Trigonal Pb5P from first principles

Pb5P was modelled from Hg5Sb (R32; itself made from Au5Sn by substitution) by replacing Hg by Pb, then replacing Sb by P.

PBEsol: plane-wave DFT (GPAW), gave the structure
PBE: plane-wave DFT (VASP), relaxed for itself

Computing times, on virtual CPUs of a shared server
Method | k-points | One run
PBEsol (GPAW) | 7×7×7 | 2.9 min on 2 CPUs
PBE (VASP) | 7×7×7 | not given
SCAN (VASP) | 7×7×7 | not given
One run is the wall time to compute the 6-atom cell from scratch, at fixed geometry with those k-points, plus any analysis of its bands, orbitals and charges, which differs between methods.

A machine-learned potential finds that this structure, once disturbed, distorts and gains at least 98 meV per atom. The density of states is a broadened average over interpolated bands, and can be 20% or more from the value at the Fermi level itself. The formation energy's elemental references include orthorhombic P.

The crystal is trigonal (R32). Its primitive cell in POSCAR format:
Pb5P
1.0
2.9226 1.6873 5.5246
-2.9226 1.6873 5.5246
0 -3.3747 5.5246
P Pb
1 5
Direct
0 0 0
0.6637 0.6637 0.6637
0.5 0.156 0.844
0.844 0.5 0.156
0.156 0.844 0.5
0.3363 0.3363 0.3363

In PBEsol it is unstable against its elements.

Method | Formation energy (eV/atom) | Volume per atom (Å³) | Density of states at E_F (states/eV per atom)
PBEsol | 0.163 | 27.24 | 0.52
PBE | 0.176 | 28.93 | 0.56

It has no band gap in PBEsol. The machine-learned potential SevenNet-l3i5 has no result, as it relaxes the crystal to another structure.